Relaxed structures from a DFT study of Cu on Bi's site in Bi2Te3 (R-3m)

They can include metastable forms and reference structures, such as a clean host or a free molecule. Learned potentials proposed many of the starting structures, and made any amorphous part.

A periodic cell (Bi19CuTe30, charge -2), relaxed in r2SCAN+rVV10:
50
Lattice="-10.9873 3.8061 0 -2.1975 6.3435 -10.4599 -2.1975 -8.8809 -10.4599" pbc="T T T"
Bi -13.192 -0.021 -18.9
Bi -8.76 0.04 -18.912
Te -10.995 -1.298 -17.169
Te -6.618 -1.302 -17.158
Te -13.205 2.515 -17.208
Te -13.172 -2.483 -14.288
Te -8.766 -2.478 -14.294
Te -4.367 -2.473 -14.302
Te -6.56 1.321 -14.303
Te -10.987 1.312 -14.245
Te -13.137 5.116 -14.239
Bi -10.983 -3.777 -12.558
Bi -13.158 0.027 -12.553
Bi -6.587 3.852 -12.562
Bi -13.215 7.648 -12.557
Bi -6.565 -3.772 -12.532
Bi -8.725 0.006 -12.508
Bi -4.385 0.013 -12.529
Bi -11.026 3.787 -12.45
Te -8.789 -5.06 -10.502
Te -4.416 -5.005 -10.49
Te -10.989 -1.263 -10.511
Te -6.581 -1.259 -10.539
Te -8.776 2.536 -10.463
Te -4.399 2.531 -10.484
Te -13.176 2.568 -10.509
Te -6.604 6.335 -10.493
Te -10.987 6.356 -10.48
Bi -8.718 -2.564 -8.452
Bi -2.219 -6.306 -8.438
Bi -11.054 1.23 -8.423
Bi -6.573 1.179 -8.401
Bi -2.256 1.164 -8.414
Bi -8.811 5.049 -8.436
Bi -4.398 5.052 -8.435
Cu -4.399 -2.607 -7.155
Te -2.256 -3.852 -6.699
Te -6.569 -3.846 -6.744
Te -8.823 -0.065 -6.689
Te -4.417 -0.13 -6.675
Te -11.028 3.733 -6.675
Te -6.612 3.738 -6.699
Te -2.22 3.752 -6.705
Te -6.581 -1.215 -3.815
Te -2.192 -1.194 -3.833
Te -8.775 2.585 -3.841
Te -4.365 2.596 -3.829
Bi -6.593 1.269 -2.097
Bi -2.2 1.406 -2.003
Te -10.99 3.81 -0.041

A periodic cell (Bi19CuTe30), relaxed in r2SCAN+rVV10:
50
Lattice="-10.9873 3.8061 0 -2.1975 6.3435 -10.4599 -2.1975 -8.8809 -10.4599" pbc="T T T"
Bi -13.192 -0.014 -18.833
Bi -8.801 0.031 -18.782
Te -11.012 -1.324 -17.101
Te -6.585 -1.299 -17.095
Te -13.238 2.519 -17.111
Te -8.753 -2.496 -14.266
Te -4.351 -2.492 -14.256
Te -10.949 1.31 -14.277
Te -6.561 1.352 -14.279
Te -13.153 -2.515 -14.233
Te -13.21 5.146 -14.246
Bi -8.813 0.063 -12.618
Bi -10.968 -3.796 -12.486
Bi -6.571 -3.776 -12.508
Bi -13.147 0.004 -12.5
Bi -4.388 0.025 -12.489
Bi -11.01 3.862 -12.478
Bi -6.617 3.865 -12.503
Bi -13.175 7.641 -12.466
Te -13.12 2.597 -10.559
Te -10.941 -1.27 -10.475
Te -8.775 2.541 -10.467
Te -2.199 -8.86 -10.439
Te -8.778 -5.077 -10.436
Te -4.418 2.543 -10.449
Te -10.965 6.357 -10.449
Te -6.582 6.36 -10.444
Te -4.406 -4.766 -10.256
Te -6.297 -1.46 -10.194
Cu -4.608 -2.66 -8.545
Bi -2.237 1.185 -8.461
Bi -11.066 1.278 -8.469
Bi -2.23 -6.318 -8.445
Bi -6.636 1.189 -8.405
Bi -8.772 5.045 -8.372
Bi -4.406 5.043 -8.358
Bi -8.771 -2.591 -8.342
Te -2.644 -3.58 -7.057
Te -4.441 -0.49 -7.004
Te -6.568 -3.832 -6.695
Te -8.879 -0.04 -6.656
Te -2.23 3.703 -6.661
Te -11.026 3.756 -6.68
Te -6.597 3.727 -6.618
Te -6.543 -1.175 -3.825
Te -2.169 -1.193 -3.778
Te -8.767 2.577 -3.779
Te -4.342 2.573 -3.806
Bi -6.565 1.289 -2.044
Bi -2.183 1.269 -2.048

A periodic cell (Bi19CuTe30, atomic moments summing to 1.3 μB), relaxed in r2SCAN+rVV10:
50
Lattice="-10.9873 3.8061 0 -2.1975 6.3435 -10.4599 -2.1975 -8.8809 -10.4599" pbc="T T T"
Bi -13.179 -0.008 -18.886
Bi -8.719 0.045 -18.937
Te -6.603 -1.286 -17.16
Te -10.969 -1.247 -17.153
Te -13.151 2.514 -17.162
Te -13.193 -2.466 -14.282
Te -8.783 -2.505 -14.29
Te -4.383 -2.482 -14.293
Te -10.983 1.324 -14.268
Te -6.56 1.282 -14.26
Te -13.187 5.104 -14.278
Te -8.85 5.062 -14.217
Bi -13.164 0.025 -12.558
Bi -13.233 7.627 -12.554
Bi -10.997 -3.778 -12.535
Bi -6.579 -3.791 -12.541
Bi -8.743 -0.033 -12.484
Bi -4.399 -0.004 -12.491
Bi -11.018 3.809 -12.524
Bi -6.596 3.805 -12.51
Te -6.61 -1.27 -10.553
Te -8.799 -5.059 -10.505
Te -4.398 -5.106 -10.54
Te -10.989 -1.257 -10.488
Te -4.408 2.523 -10.457
Te -6.625 6.338 -10.468
Te -8.819 2.545 -10.447
Te -11.036 6.315 -10.442
Te -2.616 -1.498 -10.04
Bi -2.151 -6.33 -8.414
Bi -8.664 -2.511 -8.426
Bi -6.583 1.234 -8.386
Bi -2.233 1.206 -8.36
Bi -11.042 1.259 -8.386
Bi -8.813 5.067 -8.409
Bi -4.382 5.071 -8.423
Cu -4.084 -2.396 -7.949
Te -6.208 -3.618 -7
Te -2.263 -3.824 -6.715
Te -8.802 -0.055 -6.654
Te -4.439 -0.145 -6.677
Te -6.607 3.749 -6.682
Te -2.214 3.804 -6.666
Te -11.016 3.762 -6.629
Te -4.42 2.525 -3.851
Te -2.224 -1.27 -3.84
Te -8.799 2.574 -3.814
Bi -6.619 1.302 -2.035
Bi -2.224 1.353 -2.033
Te -0.017 0.004 -0.029

A periodic cell (Bi19CuTe30, charge -4), relaxed in r2SCAN+rVV10:
50
Lattice="-10.9873 3.8061 0 -2.1975 6.3435 -10.4599 -2.1975 -8.8809 -10.4599" pbc="T T T"
Bi -13.237 -0.019 -18.942
Bi -8.758 0.082 -18.904
Te -10.982 -1.314 -17.227
Te -6.614 -1.291 -17.151
Te -13.238 2.527 -17.188
Te -12.987 -2.773 -14.701
Te -8.735 -2.503 -14.29
Te -6.602 1.299 -14.276
Te -8.763 5.095 -14.269
Te -4.411 -2.513 -14.212
Te -11.177 1.21 -14.157
Te -13.173 5.08 -14.235
Bi -10.995 -3.821 -12.689
Bi -4.101 -7.04 -12.608
Bi -6.526 3.894 -12.59
Bi -13.229 7.676 -12.597
Bi -6.595 -3.764 -12.471
Bi -8.857 0.035 -12.499
Bi -4.434 0.012 -12.532
Bi -11.084 3.665 -12.476
Bi -2.601 -4.116 -12.316
Te -11.043 -1.367 -10.567
Te -8.785 -5.098 -10.505
Te -6.669 -1.218 -10.547
Te -2.225 -1.237 -10.451
Te -8.774 2.514 -10.515
Te -4.365 2.548 -10.479
Te -10.944 6.356 -10.484
Te -6.476 6.39 -10.532
Te -4.465 -4.252 -9.862
Bi -2.206 1.086 -8.486
Bi -11.067 1.203 -8.484
Bi -8.72 5.096 -8.536
Bi -2.255 -6.218 -8.391
Bi -8.757 -2.6 -8.425
Bi -6.546 1.172 -8.417
Bi -4.336 5.063 -8.444
Cu -4.415 -2.731 -7.615
Te -4.391 -0.257 -6.815
Te -10.949 3.686 -6.766
Te -6.629 -3.853 -6.676
Te -8.805 -0.082 -6.718
Te -6.562 3.742 -6.722
Te -2.184 3.775 -6.682
Te -2.222 -3.801 -6.632
Te -2.158 -1.234 -3.856
Te -8.706 2.488 -3.862
Te -4.295 2.636 -3.838
Bi -6.52 1.218 -2.084
Te -10.977 3.834 -0.068

A periodic cell (Bi19CuTe30, charge -1, atomic moments summing to 0.7 μB), relaxed in r2SCAN+rVV10:
50
Lattice="-10.9873 3.8061 0 -2.1975 6.3435 -10.4599 -2.1975 -8.8809 -10.4599" pbc="T T T"
Bi -13.194 -0.013 -18.843
Bi -8.784 0.042 -18.823
Te -11.004 -1.311 -17.116
Te -6.596 -1.294 -17.111
Te -13.215 2.517 -17.12
Te -8.751 -2.494 -14.253
Te -4.353 -2.49 -14.258
Te -6.564 1.339 -14.267
Te -13.158 -2.51 -14.238
Te -10.923 1.298 -14.245
Te -13.201 5.137 -14.249
Bi -10.97 -3.794 -12.495
Bi -6.565 -3.782 -12.496
Bi -13.146 0.004 -12.496
Bi -8.763 0.033 -12.54
Bi -4.395 0.017 -12.495
Bi -11.027 3.831 -12.457
Bi -6.625 3.861 -12.499
Bi -13.191 7.645 -12.485
Te -8.781 -5.075 -10.452
Te -10.96 -1.272 -10.476
Te -4.414 2.542 -10.452
Te -13.153 2.578 -10.521
Te -8.785 2.553 -10.47
Te -10.97 6.361 -10.455
Te -6.586 6.351 -10.451
Te -2.2 -8.872 -10.449
Te -4.404 -4.813 -10.303
Te -6.373 -1.413 -10.293
Cu -4.612 -2.648 -8.497
Bi -2.224 -6.299 -8.428
Bi -8.756 -2.579 -8.372
Bi -6.612 1.177 -8.406
Bi -2.255 1.181 -8.438
Bi -11.077 1.261 -8.438
Bi -4.404 5.048 -8.376
Bi -8.786 5.05 -8.386
Te -2.563 -3.63 -6.999
Te -4.428 -0.412 -6.967
Te -6.539 -3.811 -6.749
Te -8.856 -0.047 -6.657
Te -2.228 3.724 -6.663
Te -11.027 3.752 -6.668
Te -6.6 3.732 -6.639
Te -6.563 -1.204 -3.816
Te -2.182 -1.179 -3.766
Te -8.769 2.576 -3.791
Te -4.351 2.568 -3.807
Bi -6.58 1.27 -2.054
Bi -2.192 1.317 -2.02

A periodic cell (Bi19CuTe30), relaxed in r2SCAN+rVV10:
50
Lattice="-10.9873 3.8061 0 -2.1975 6.3435 -10.4599 -2.1975 -8.8809 -10.4599" pbc="T T T"
Bi -13.141 0.075 -18.859
Bi -8.755 0.088 -18.927
Te -6.615 -1.256 -17.161
Te -10.986 -1.216 -17.143
Te -13.161 2.555 -17.147
Te -13.184 -2.49 -14.302
Te -8.781 -2.451 -14.288
Te -4.397 -2.462 -14.289
Te -6.569 1.324 -14.276
Te -11.029 1.351 -14.245
Te -13.142 5.086 -14.195
Te -8.932 4.963 -14.125
Bi -10.976 -3.77 -12.559
Bi -13.188 0.011 -12.542
Bi -8.778 0.037 -12.523
Bi -4.382 0.036 -12.51
Bi -6.611 3.786 -12.457
Bi -13.23 7.607 -12.474
Bi -6.568 -3.567 -12.404
Bi -11.149 3.701 -12.341
Te -6.611 -1.257 -10.576
Te -8.79 -5.051 -10.522
Te -4.433 -5.041 -10.522
Te -11.009 -1.248 -10.521
Te -6.618 6.351 -10.471
Te -8.735 2.5 -10.365
Te -4.423 2.505 -10.414
Te -11.055 6.326 -10.389
Te -2.473 -1.423 -10.213
Cu -4.02 -3.287 -8.522
Bi -8.69 -2.547 -8.463
Bi -4.38 5.14 -8.45
Bi -2.16 -6.271 -8.406
Bi -11.036 1.244 -8.391
Bi -8.829 5.123 -8.411
Bi -2.22 1.274 -8.294
Bi -6.597 1.378 -8.178
Te -6.215 -3.589 -7.075
Te -2.257 -3.802 -6.736
Te -2.179 3.857 -6.698
Te -8.814 -0.062 -6.646
Te -10.994 3.758 -6.632
Te -6.652 3.868 -6.622
Te -4.435 0.343 -6.075
Te -4.42 2.317 -4.083
Te -2.186 -1.309 -3.802
Te -8.828 2.54 -3.794
Bi -6.682 1.161 -2.071
Bi -2.148 1.243 -2.085
Te -0.03 0.034 -0.046

A periodic cell (Bi19CuTe30, charge -1, atomic moments summing to 0.6 μB), relaxed in r2SCAN+rVV10:
50
Lattice="-10.9873 3.8061 0 -2.1975 6.3435 -10.4599 -2.1975 -8.8809 -10.4599" pbc="T T T"
Bi -13.191 -0.02 -18.883
Bi -8.743 0.033 -18.915
Te -10.99 -1.284 -17.156
Te -6.611 -1.304 -17.151
Te -13.19 2.515 -17.189
Te -13.191 -2.489 -14.298
Te -8.786 -2.489 -14.288
Te -4.383 -2.484 -14.31
Te -10.989 1.317 -14.252
Te -6.593 1.315 -14.308
Te -8.825 5.127 -14.255
Te -13.161 5.109 -14.244
Bi -11.007 -3.779 -12.552
Bi -13.16 0.021 -12.575
Bi -4.41 0.003 -12.55
Bi -6.623 3.842 -12.565
Bi -13.246 7.628 -12.562
Bi -6.585 -3.781 -12.535
Bi -8.741 -0.01 -12.502
Bi -11.068 3.773 -12.431
Te -8.798 -5.059 -10.49
Te -4.411 -5.007 -10.488
Te -11.002 -1.258 -10.502
Te -6.592 -1.256 -10.534
Te -2.242 -1.252 -10.488
Te -4.421 2.528 -10.478
Te -11.025 6.35 -10.467
Te -6.623 6.338 -10.491
Te -8.8 2.536 -10.45
Bi -8.71 -2.546 -8.458
Bi -2.198 -6.337 -8.431
Bi -11.072 1.239 -8.421
Bi -6.597 1.202 -8.384
Bi -2.279 1.172 -8.396
Bi -4.403 5.048 -8.431
Bi -8.827 5.063 -8.419
Cu -4.364 -2.595 -7.139
Te -6.552 -3.817 -6.752
Te -2.256 -3.86 -6.662
Te -8.838 -0.054 -6.679
Te -11.044 3.734 -6.666
Te -6.627 3.747 -6.69
Te -2.23 3.756 -6.695
Te -4.453 -0.125 -6.633
Te -2.224 -1.197 -3.83
Te -8.807 2.58 -3.834
Te -4.392 2.581 -3.829
Bi -6.623 1.271 -2.085
Bi -2.22 1.416 -1.996
Te -0.022 0.011 -0.024

A periodic cell (Bi19CuTe30, charge -1, atomic moments summing to 0.7 μB), relaxed in r2SCAN+rVV10:
50
Lattice="-10.9873 3.8061 0 -2.1975 6.3435 -10.4599 -2.1975 -8.8809 -10.4599" pbc="T T T"
Bi -13.191 0.035 -18.871
Bi -8.78 0.033 -18.906
Te -6.605 -1.271 -17.152
Te -13.225 2.556 -17.151
Te -10.991 -1.269 -17.143
Te -13.155 -2.474 -14.288
Te -8.744 -2.464 -14.263
Te -4.346 -2.47 -14.273
Te -6.559 1.321 -14.279
Te -10.888 1.294 -14.195
Te -13.178 5.115 -14.242
Bi -6.587 3.863 -12.574
Bi -10.976 -3.766 -12.541
Bi -6.554 -3.753 -12.499
Bi -13.139 0.012 -12.521
Bi -8.721 0.027 -12.483
Bi -4.385 0.019 -12.486
Bi -13.216 7.659 -12.539
Bi -11.019 3.843 -12.427
Te -2.201 -8.852 -10.481
Te -8.786 -5.04 -10.487
Te -4.399 -5.044 -10.518
Te -10.967 -1.256 -10.492
Te -13.155 2.592 -10.51
Te -8.757 2.563 -10.454
Te -4.411 2.563 -10.47
Te -10.968 6.393 -10.472
Te -6.592 6.369 -10.484
Te -6.319 -1.409 -10.232
Bi -2.244 -6.272 -8.46
Bi -2.231 1.239 -8.454
Bi -8.754 -2.537 -8.4
Bi -6.605 1.241 -8.369
Bi -11.081 1.288 -8.446
Bi -8.798 5.084 -8.417
Bi -4.402 5.077 -8.419
Cu -4.698 -2.44 -7.982
Te -2.554 -3.615 -6.977
Te -6.546 -3.801 -6.769
Te -4.387 -0.164 -6.775
Te -8.857 -0.029 -6.659
Te -11.023 3.782 -6.687
Te -6.607 3.791 -6.655
Te -2.22 3.777 -6.691
Te -6.57 -1.187 -3.83
Te -2.171 -1.228 -3.838
Te -8.776 2.596 -3.825
Te -4.359 2.611 -3.832
Bi -6.583 1.302 -2.089
Bi -2.192 1.376 -2.026

A periodic cell (Bi37CuTe57), relaxed in r2SCAN+rVV10:
95
Lattice="-4.3949 10.1496 -10.4599 -15.3822 3.8061 0 -4.3949 12.687 10.4599" pbc="T T T"
Bi -17.591 12.669 -8.439
Bi -13.192 12.677 -8.438
Bi -8.806 12.684 -8.442
Te -4.403 7.586 -6.759
Te -15.377 11.395 -6.748
Te -10.981 11.394 -6.749
Te -6.594 11.411 -6.746
Te -17.59 15.214 -6.747
Te -13.205 15.202 -6.723
Te -8.771 15.226 -6.73
Te -13.141 17.805 -3.816
Te -8.765 17.803 -3.761
Te -10.969 6.355 -3.725
Te -6.582 6.367 -3.71
Te -13.161 10.149 -3.734
Te -17.582 10.158 -3.733
Te -8.776 10.162 -3.727
Te -4.396 10.159 -3.735
Te -15.36 13.951 -3.743
Te -10.965 13.971 -3.742
Te -6.585 13.974 -3.744
Te -17.591 17.774 -3.747
Bi -15.361 8.888 -2.056
Bi -8.81 12.734 -2.093
Bi -10.99 16.564 -2.06
Bi -17.575 20.319 -2.058
Bi -13.17 20.302 -2.079
Bi -8.772 20.33 -2.05
Bi -13.16 5.086 -2.039
Bi -8.771 5.09 -2.009
Bi -4.378 5.091 -2.025
Bi -10.959 8.889 -2.013
Bi -6.569 8.905 -2.015
Bi -17.553 12.708 -2.044
Bi -13.163 12.677 -2.017
Bi -19.753 16.502 -2.029
Bi -15.392 16.493 -2.042
Bi -6.591 16.515 -2.046
Te -17.525 15.26 -0.117
Te -15.379 3.825 -0.002
Te -10.983 3.812 0.001
Te -6.587 3.831 0.008
Te -2.199 3.832 -0.004
Te -13.183 7.613 -0.013
Te -8.779 7.614 0.014
Te -15.377 11.409 -0.045
Te -10.959 11.417 -0.008
Te -13.173 15.23 -0.035
Te -8.795 15.208 -0.019
Te -19.79 19.038 -0.033
Te -15.384 19.041 -0.036
Te -10.978 19.038 -0.02
Te -21.981 22.84 -0.016
Te -17.587 22.836 -0.015
Te -13.19 22.839 -0.005
Te -4.405 7.913 0.174
Te -6.295 11.229 0.233
Cu -4.584 10.016 1.846
Bi -15.461 13.973 1.946
Bi -17.62 17.697 1.942
Bi -11.006 6.339 2.025
Bi -15.399 6.362 2.03
Bi -17.643 10.182 1.983
Bi -13.199 10.155 2.008
Bi -11.024 13.936 2.016
Bi -6.616 13.881 1.989
Bi -13.206 17.749 1.999
Bi -8.797 17.729 2.006
Bi -19.801 21.536 2.019
Bi -15.411 21.537 2.013
Bi -11.003 21.565 2.011
Bi -6.622 6.392 2.113
Bi -8.767 10.097 2.103
Te -17.998 12.917 3.331
Te -19.797 16.009 3.335
Te -15.408 8.932 3.696
Te -11.016 8.872 3.732
Te -6.546 8.899 3.716
Te -13.245 12.69 3.689
Te -8.797 12.685 3.731
Te -6.582 16.449 3.71
Te -15.406 16.479 3.672
Te -11.005 16.488 3.706
Te -17.602 20.237 3.692
Te -13.19 20.282 3.702
Te -15.403 11.452 6.718
Te -10.986 11.461 6.722
Te -6.573 11.482 6.706
Te -17.574 15.246 6.715
Te -13.18 15.25 6.739
Te -19.776 19.012 6.709
Te -8.792 15.295 6.765
Bi -15.377 13.979 8.422
Bi -6.568 13.973 8.445
Bi -10.991 13.983 8.468

A periodic cell (Bi37CuTe57, charge -1, atomic moments summing to 0.7 μB), relaxed in r2SCAN+rVV10:
95
Lattice="-4.3949 10.1496 -10.4599 -15.3822 3.8061 0 -4.3949 12.687 10.4599" pbc="T T T"
Bi -17.601 12.679 -8.436
Bi -13.199 12.689 -8.431
Bi -8.809 12.695 -8.438
Te -4.406 7.596 -6.745
Te -15.386 11.407 -6.743
Te -10.988 11.411 -6.743
Te -6.601 11.417 -6.739
Te -17.589 15.223 -6.737
Te -13.19 15.22 -6.729
Te -8.783 15.243 -6.73
Te -13.157 17.792 -3.788
Te -10.984 6.364 -3.718
Te -6.586 6.372 -3.701
Te -17.594 10.166 -3.717
Te -13.174 10.161 -3.726
Te -8.78 10.169 -3.709
Te -4.402 10.173 -3.731
Te -15.37 13.965 -3.731
Te -10.924 13.95 -3.698
Te -6.593 13.973 -3.725
Te -17.59 17.78 -3.726
Te -8.773 17.802 -3.748
Bi -13.177 20.292 -2.062
Bi -13.179 5.089 -2.029
Bi -8.777 5.097 -2.012
Bi -15.372 8.895 -2.044
Bi -10.97 8.9 -2.011
Bi -6.57 8.912 -2.002
Bi -17.566 12.714 -2.031
Bi -13.156 12.698 -2.017
Bi -8.741 12.691 -1.997
Bi -19.769 16.506 -2.013
Bi -15.412 16.486 -2.006
Bi -10.991 16.535 -2.044
Bi -6.596 16.515 -2.035
Bi -17.572 20.324 -2.045
Bi -8.79 20.331 -2.043
Bi -4.388 5.179 -1.946
Te -17.558 15.248 -0.077
Te -15.387 3.828 0.009
Te -10.994 3.816 0.007
Te -6.599 3.827 0.01
Te -2.198 3.836 0.009
Te -13.19 7.618 -0.003
Te -8.79 7.621 0.008
Te -15.382 11.419 -0.033
Te -10.979 11.424 -0.004
Te -13.174 15.232 -0.019
Te -8.795 15.221 -0.005
Te -19.788 19.045 -0.019
Te -15.385 19.049 -0.02
Te -10.98 19.039 -0.005
Te -21.986 22.845 -0.005
Te -17.589 22.841 0
Te -13.193 22.842 0.005
Te -4.41 7.864 0.13
Te -6.381 11.288 0.15
Cu -4.631 10.036 1.928
Bi -11.003 6.348 2.036
Bi -15.403 6.37 2.038
Bi -17.642 10.222 2.009
Bi -13.202 10.16 2.02
Bi -11.018 13.937 2.024
Bi -6.594 13.877 2.011
Bi -15.484 13.955 1.99
Bi -17.646 17.688 1.987
Bi -13.219 17.744 2.009
Bi -8.798 17.729 2.023
Bi -19.803 21.545 2.028
Bi -15.418 21.544 2.024
Bi -11.01 21.562 2.018
Bi -6.608 6.407 2.084
Bi -8.761 10.12 2.076
Te -17.948 12.899 3.394
Te -19.796 16.092 3.404
Te -15.407 8.933 3.706
Te -11.004 8.887 3.725
Te -6.531 8.923 3.675
Te -13.235 12.692 3.705
Te -8.793 12.682 3.736
Te -6.585 16.449 3.721
Te -15.41 16.478 3.699
Te -11.008 16.485 3.715
Te -17.605 20.252 3.707
Te -13.195 20.28 3.715
Te -15.403 11.452 6.73
Te -10.983 11.46 6.731
Te -6.587 11.481 6.721
Te -17.58 15.248 6.73
Te -13.184 15.247 6.747
Te -19.783 19.025 6.719
Te -8.795 15.333 6.799
Bi -15.383 13.978 8.434
Bi -6.59 13.995 8.448
Bi -10.976 13.995 8.463

A periodic cell (Bi37CuTe57, charge -2), relaxed in r2SCAN+rVV10:
95
Lattice="-4.3949 10.1496 -10.4599 -15.3822 3.8061 0 -4.3949 12.687 10.4599" pbc="T T T"
Te -4.395 10.146 -10.457
Bi -17.593 12.686 -8.424
Bi -13.188 12.702 -8.412
Bi -8.797 12.687 -8.431
Te -4.401 7.602 -6.705
Te -15.389 11.42 -6.698
Te -10.991 11.422 -6.704
Te -6.601 11.42 -6.708
Te -17.585 15.231 -6.706
Te -13.177 15.245 -6.708
Te -8.795 15.24 -6.694
Te -10.983 6.34 -3.762
Te -13.181 10.148 -3.766
Te -8.777 10.154 -3.75
Te -4.388 10.152 -3.758
Te -10.976 13.948 -3.758
Te -8.786 17.755 -3.762
Te -6.579 6.345 -3.744
Te -17.585 10.158 -3.743
Te -6.583 13.948 -3.744
Te -15.388 13.961 -3.745
Te -13.212 17.736 -3.734
Te -17.574 17.754 -3.739
Bi -13.147 12.696 -2.051
Bi -11.012 16.461 -2.061
Bi -13.197 20.248 -2.057
Bi -13.189 5.073 -2.048
Bi -8.774 5.081 -2.04
Bi -15.379 8.882 -2.042
Bi -10.972 8.889 -2.044
Bi -6.571 8.896 -2.02
Bi -17.566 12.698 -2.021
Bi -19.765 16.485 -2.019
Bi -6.6 16.486 -2.039
Bi -17.573 20.298 -2.032
Bi -8.806 20.292 -2.049
Bi -4.388 5.192 -1.933
Bi -8.699 12.642 -1.946
Bi -15.458 16.439 -1.944
Te -10.99 3.801 -0.002
Te -6.601 3.8 -0.004
Te -2.198 3.803 -0.002
Te -13.187 7.61 -0.007
Te -8.791 7.607 -0.012
Te -4.4 7.662 0
Te -15.383 11.416 -0.003
Te -10.988 11.412 -0.008
Te -6.564 11.396 -0.012
Te -17.619 15.196 0.005
Te -13.178 15.213 0.005
Te -8.79 15.221 0.004
Te -19.779 19.025 0.011
Te -15.377 19.027 0.015
Te -10.985 19.024 0.011
Te -21.973 22.834 0.005
Te -17.578 22.832 0.016
Te -13.186 22.835 0.01
Bi -10.976 6.348 2.042
Bi -15.394 6.356 2.04
Bi -13.181 10.146 2.043
Bi -10.994 13.933 2.04
Bi -13.207 17.737 2.036
Bi -8.787 17.729 2.04
Bi -15.404 21.546 2.046
Bi -10.998 21.548 2.029
Bi -19.78 21.556 2.046
Bi -6.556 6.416 2.063
Bi -8.708 10.137 2.063
Bi -17.613 10.221 2.052
Bi -15.474 13.931 2.054
Bi -6.556 13.88 2.059
Bi -17.642 17.677 2.058
Cu -4.404 10.129 3.2
Te -15.399 8.898 3.747
Te -10.972 8.884 3.747
Te -6.544 8.904 3.74
Te -17.64 12.714 3.742
Te -13.202 12.685 3.748
Te -19.783 16.407 3.733
Te -8.783 12.666 3.77
Te -15.4 16.472 3.767
Te -10.989 16.475 3.759
Te -6.591 16.46 3.754
Te -17.591 20.27 3.754
Te -13.19 20.286 3.761
Te -15.374 11.408 6.71
Te -10.987 11.407 6.706
Te -6.593 11.407 6.702
Te -17.575 15.213 6.701
Te -13.176 15.216 6.704
Te -8.789 15.245 6.717
Te -19.779 19.031 6.699
Bi -15.373 13.948 8.42
Bi -10.951 13.979 8.418
Bi -6.619 13.974 8.408

A periodic cell (Bi37CuTe57), relaxed in r2SCAN+rVV10:
95
Lattice="-4.3949 10.1496 -10.4599 -15.3822 3.8061 0 -4.3949 12.687 10.4599" pbc="T T T"
Bi -17.585 12.677 -8.419
Bi -13.187 12.686 -8.422
Bi -8.803 12.691 -8.431
Te -4.404 7.602 -6.716
Te -15.384 11.404 -6.71
Te -10.988 11.407 -6.714
Te -6.6 11.426 -6.709
Te -17.589 15.225 -6.703
Te -13.199 15.221 -6.684
Te -8.783 15.242 -6.7
Te -10.971 6.346 -3.764
Te -17.579 10.146 -3.776
Te -13.166 10.138 -3.776
Te -8.778 10.15 -3.758
Te -4.399 10.148 -3.778
Te -15.36 13.937 -3.781
Te -10.947 13.947 -3.763
Te -6.584 13.961 -3.774
Te -17.59 17.764 -3.788
Te -13.133 17.794 -3.815
Te -8.772 17.791 -3.788
Te -6.586 6.359 -3.744
Bi -13.167 5.08 -2.054
Bi -15.371 8.873 -2.079
Bi -17.565 12.703 -2.065
Bi -8.799 12.712 -2.083
Bi -19.76 16.493 -2.051
Bi -15.399 16.48 -2.056
Bi -10.99 16.546 -2.07
Bi -6.602 16.511 -2.063
Bi -17.588 20.314 -2.085
Bi -13.181 20.3 -2.096
Bi -8.778 20.322 -2.063
Bi -8.784 5.085 -2.023
Bi -4.387 5.091 -2.04
Bi -10.973 8.882 -2.029
Bi -6.578 8.896 -2.028
Bi -13.173 12.666 -2.027
Te -17.521 15.258 -0.128
Te -15.381 3.822 0.001
Te -10.986 3.812 0.006
Te -6.588 3.829 0.002
Te -2.199 3.83 -0.002
Te -13.185 7.615 -0.007
Te -8.786 7.618 0.009
Te -15.378 11.405 -0.046
Te -10.966 11.419 -0.009
Te -13.174 15.23 -0.034
Te -8.791 15.207 -0.008
Te -19.785 19.039 -0.036
Te -15.388 19.042 -0.044
Te -10.983 19.035 -0.02
Te -21.98 22.84 -0.013
Te -17.587 22.837 -0.019
Te -13.193 22.839 0
Te -4.395 7.912 0.177
Te -6.304 11.242 0.223
Cu -4.562 10.037 1.845
Bi -17.609 17.694 1.949
Bi -11 6.35 2.046
Bi -15.391 6.367 2.049
Bi -17.634 10.187 2.008
Bi -13.195 10.163 2.034
Bi -11.015 13.942 2.032
Bi -6.598 13.89 1.997
Bi -15.46 13.984 1.955
Bi -8.79 17.741 2.024
Bi -13.197 17.758 2.015
Bi -19.793 21.539 2.036
Bi -15.405 21.543 2.028
Bi -10.995 21.574 2.032
Bi -6.614 6.406 2.119
Bi -8.757 10.108 2.117
Te -17.987 12.922 3.368
Te -19.78 16.028 3.368
Te -6.531 8.927 3.706
Te -13.257 12.708 3.724
Te -15.408 16.487 3.707
Te -11.002 16.495 3.739
Te -6.585 16.458 3.745
Te -17.608 20.235 3.726
Te -13.195 20.294 3.741
Te -15.403 8.927 3.751
Te -11.011 8.887 3.776
Te -8.795 12.701 3.76
Te -15.416 11.451 6.662
Te -10.988 11.452 6.678
Te -6.574 11.458 6.674
Te -17.574 15.24 6.679
Te -13.179 15.241 6.703
Te -8.788 15.282 6.734
Te -19.771 18.989 6.672
Bi -15.386 13.974 8.404
Bi -6.572 13.959 8.431
Bi -11 13.981 8.455
